Relaxed structures: Ga4AlSb5

In Ga4AlSb5, one Sb atom in 15 (site 3 of 3) was replaced by Si, Ge or Se. All runs used one cell of 30 atoms, in which the atoms and the lattice relaxed.

Ga4AlSb5 (F222), relaxed in r2SCAN:
{"group": "F222", "cell": {"a": 3.155, "b": 7.709, "c": 38.596}, "sites": [["Al", "4c", 0.25, 0.25, 0.25], ["Ga", "8h", 0.25, 0.25, 0.0499], ["Ga", "8h", 0.25, 0.25, 0.6497], ["Sb", "4b", 0, 0, 0.5], ["Sb", "8g", 0, 0, 0.0999], ["Sb", "8g", 0, 0, 0.2988]]}

Ga4AlSb5 (F222), relaxed in PBEsol:
{"group": "F222", "cell": {"a": 3.099, "b": 7.674, "c": 38.439}, "sites": [["Al", "4c", 0.25, 0.25, 0.25], ["Ga", "8h", 0.25, 0.25, 0.0499], ["Ga", "8h", 0.25, 0.25, 0.6498], ["Sb", "4b", 0, 0, 0.5], ["Sb", "8g", 0, 0, 0.0999], ["Sb", "8g", 0, 0, 0.299]]}

Si substituting for Sb (site 3 of 3) in Ga4AlSb5 (F222), 1 in 15, relaxed in r2SCAN:
{"group": "F222", "cell": {"a": 7.632, "b": 9.452, "c": 38.28}, "sites": [["Al", "4a", 0, 0, 0], ["Al", "8f", 0, 0.1874, 0.5], ["Ga", "8g", 0, 0, 0.1989], ["Ga", "8g", 0, 0, 0.3996], ["Ga", "16k", 0.0017, 0.1513, 0.8979], ["Ga", "16k", 0.0055, 0.1926, 0.2945], ["Sb", "8h", 0.25, 0.25, 0.0516], ["Sb", "8h", 0.25, 0.25, 0.6512], ["Sb", "8i", 0.25, 0.0646, 0.75], ["Sb", "16k", 0.2375, 0.0855, 0.348], ["Sb", "16k", 0.244, 0.0844, 0.5484], ["Si", "4c", 0.25, 0.25, 0.25]]}

Si substituting for Sb (site 3 of 3) in Ga4AlSb5 (F222), 1 in 15, relaxed in PBEsol:
{"group": "F222", "cell": {"a": 7.599, "b": 9.27, "c": 38.164}, "sites": [["Al", "4a", 0, 0, 0], ["Al", "8f", 0, 0.171, 0.5], ["Ga", "8g", 0, 0, 0.1988], ["Ga", "8g", 0, 0, 0.4002], ["Ga", "16k", 0.001, 0.1598, 0.1023], ["Ga", "16k", 0.0081, 0.1894, 0.2946], ["Sb", "8h", 0.25, 0.25, 0.0505], ["Sb", "8h", 0.25, 0.25, 0.6521], ["Sb", "8i", 0.25, 0.0664, 0.75], ["Sb", "16k", 0.2374, 0.0841, 0.3482], ["Sb", "16k", 0.2494, 0.0841, 0.5492], ["Si", "4c", 0.25, 0.25, 0.25]]}

Ge substituting for Sb (site 3 of 3) in Ga4AlSb5 (F222), 1 in 15, relaxed in r2SCAN:
{"group": "F222", "cell": {"a": 7.653, "b": 9.451, "c": 38.386}, "sites": [["Al", "4a", 0, 0, 0], ["Al", "8f", 0, 0.1876, 0.5], ["Ga", "8g", 0, 0, 0.1994], ["Ga", "8g", 0, 0, 0.3997], ["Ga", "16k", 0.0009, 0.1503, 0.8984], ["Ga", "16k", 0.0026, 0.1924, 0.2961], ["Ge", "4c", 0.25, 0.25, 0.25], ["Sb", "8h", 0.25, 0.25, 0.0514], ["Sb", "8h", 0.25, 0.25, 0.6501], ["Sb", "8i", 0.25, 0.0724, 0.75], ["Sb", "16k", 0.239, 0.0847, 0.3482], ["Sb", "16k", 0.2438, 0.0844, 0.5482]]}

Ge substituting for Sb (site 3 of 3) in Ga4AlSb5 (F222), 1 in 15, relaxed in PBEsol:
{"group": "F222", "cell": {"a": 7.619, "b": 9.277, "c": 38.251}, "sites": [["Al", "4a", 0, 0, 0], ["Al", "8f", 0, 0.1705, 0.5], ["Ga", "8g", 0, 0, 0.1994], ["Ga", "8g", 0, 0, 0.4001], ["Ga", "16k", 0.0016, 0.1593, 0.1018], ["Ga", "16k", 0.0049, 0.1873, 0.2961], ["Ge", "4c", 0.25, 0.25, 0.25], ["Sb", "8h", 0.25, 0.25, 0.0502], ["Sb", "8h", 0.25, 0.25, 0.6511], ["Sb", "8i", 0.25, 0.0728, 0.75], ["Sb", "16k", 0.2397, 0.0836, 0.3485], ["Sb", "16k", 0.2492, 0.0841, 0.5491]]}

Se substituting for Sb (site 3 of 3) in Ga4AlSb5 (F222), 1 in 15, relaxed in r2SCAN:
{"group": "F222", "cell": {"a": 7.647, "b": 9.559, "c": 38.442}, "sites": [["Al", "4a", 0, 0, 0], ["Al", "8f", 0, 0.1904, 0.5], ["Ga", "8g", 0, 0, 0.2002], ["Ga", "8g", 0, 0, 0.3997], ["Ga", "16k", 0.001, 0.1458, 0.1006], ["Ga", "16k", 0.0039, 0.2007, 0.2989], ["Sb", "8h", 0.25, 0.25, 0.0518], ["Sb", "8h", 0.25, 0.25, 0.6462], ["Sb", "8i", 0.25, 0.0962, 0.75], ["Sb", "16k", 0.2414, 0.0826, 0.3478], ["Sb", "16k", 0.2435, 0.0847, 0.5475], ["Se", "4c", 0.25, 0.25, 0.25]]}

Se substituting for Sb (site 3 of 3) in Ga4AlSb5 (F222), 1 in 15, relaxed in PBEsol:
{"group": "F222", "cell": {"a": 7.629, "b": 9.327, "c": 38.334}, "sites": [["Al", "4a", 0, 0, 0], ["Al", "8f", 0, 0.1742, 0.5], ["Ga", "8g", 0, 0, 0.2001], ["Ga", "8g", 0, 0, 0.3998], ["Ga", "16k", 0.0029, 0.1935, 0.2984], ["Ga", "16k", 0.0036, 0.1534, 0.101], ["Sb", "8h", 0.25, 0.25, 0.0506], ["Sb", "8h", 0.25, 0.25, 0.6473], ["Sb", "8i", 0.25, 0.0903, 0.75], ["Sb", "16k", 0.242, 0.0822, 0.348], ["Sb", "16k", 0.2478, 0.0841, 0.5485], ["Se", "4c", 0.25, 0.25, 0.25]]}
